Relaxed structures: SnCu

In SnCu, one Sn atom in 16 was replaced by Mo or Au. All runs used one cell of 32 atoms, in which the atoms and the lattice relaxed.

Mo substituting for Sn in SnCu (P63/mmc), 1 in 16, spin-polarized, relaxed in r2SCAN:
{"group": "P-6m2", "cell": {"a": 8.255, "c": 9.987}, "sites": [["Cu", "2h", "1/3", "2/3", 0.1258], ["Cu", "2h", "1/3", "2/3", 0.3735], ["Cu", "6n", 0.3332, 0.1666, 0.3747], ["Cu", "6n", 0.3353, 0.1676, 0.1233], ["Mo", "1a", 0, 0, 0], ["Sn", "1b", 0, 0, 0.5], ["Sn", "2i", "2/3", "1/3", 0.2506], ["Sn", "3j", 0.0016, 0.5008, 0], ["Sn", "3k", 0.5005, 0.0009, 0.5], ["Sn", "6n", 0.163, 0.3259, 0.2416]]}

Mo substituting for Sn in SnCu (P63/mmc), 1 in 16, spin-polarized, relaxed in PBEsol:
{"group": "P-6m2", "cell": {"a": 8.205, "c": 9.9}, "sites": [["Cu", "2h", "1/3", "2/3", 0.1263], ["Cu", "2h", "1/3", "2/3", 0.374], ["Cu", "6n", 0.3301, 0.165, 0.1221], ["Cu", "6n", 0.3342, 0.1671, 0.374], ["Mo", "1a", 0, 0, 0], ["Sn", "1b", 0, 0, 0.5], ["Sn", "2i", "2/3", "1/3", 0.2462], ["Sn", "3j", 0.002, 0.501, 0], ["Sn", "3k", 0.5009, 0.0018, 0.5], ["Sn", "6n", 0.1624, 0.3249, 0.2413]]}

Au substituting for Sn in SnCu (P63/mmc), 1 in 16, relaxed in r2SCAN:
{"group": "P-6m2", "cell": {"a": 8.22, "c": 10.055}, "sites": [["Au", "1a", 0, 0, 0], ["Cu", "2h", "1/3", "2/3", 0.1245], ["Cu", "2h", "1/3", "2/3", 0.3731], ["Cu", "6n", 0.3324, 0.1662, 0.1244], ["Cu", "6n", 0.3331, 0.1666, 0.375], ["Sn", "1b", 0, 0, 0.5], ["Sn", "2i", "2/3", "1/3", 0.2498], ["Sn", "3j", 0.5004, 0.0009, 0], ["Sn", "3k", 0.0014, 0.5007, 0.5], ["Sn", "6n", 0.1652, 0.3304, 0.2464]]}

Au substituting for Sn in SnCu (P63/mmc), 1 in 16, relaxed in PBEsol:
{"group": "P-6m2", "cell": {"a": 8.175, "c": 9.99}, "sites": [["Au", "1a", 0, 0, 0], ["Cu", "2h", "1/3", "2/3", 0.1246], ["Cu", "2h", "1/3", "2/3", 0.3733], ["Cu", "6n", 0.3318, 0.1659, 0.1243], ["Cu", "6n", 0.3334, 0.1667, 0.375], ["Sn", "1b", 0, 0, 0.5], ["Sn", "2i", "2/3", "1/3", 0.2492], ["Sn", "3j", 0.5004, 0.0009, 0], ["Sn", "3k", 0.0012, 0.5006, 0.5], ["Sn", "6n", 0.1651, 0.3302, 0.2463]]}
